Relaxed structures: Cu2NiSe3

In Cu2NiSe3, every Se atom was replaced by O, S or Te. Each began in the structure of Cu2NiSe3, and the atoms and the lattice relaxed within its symmetry.

Cu2NiS3 (P-6m2), held on the lattice of Cu2NiSe3, spin-polarized, relaxed in PBE:
{"group": "P-6m2", "cell": {"a": 3.987, "c": 17.366}, "sites": [["Cu", "1d", "1/3", "2/3", 0.5], ["Cu", "1e", "2/3", "1/3", 0], ["Cu", "2h", "1/3", "2/3", 0.1524], ["Ni", "2i", "2/3", "1/3", 0.365], ["S", "1c", "1/3", "2/3", 0], ["S", "1f", "2/3", "1/3", 0.5], ["S", "2g", 0, 0, 0.1941], ["S", "2g", 0, 0, 0.3207]]}
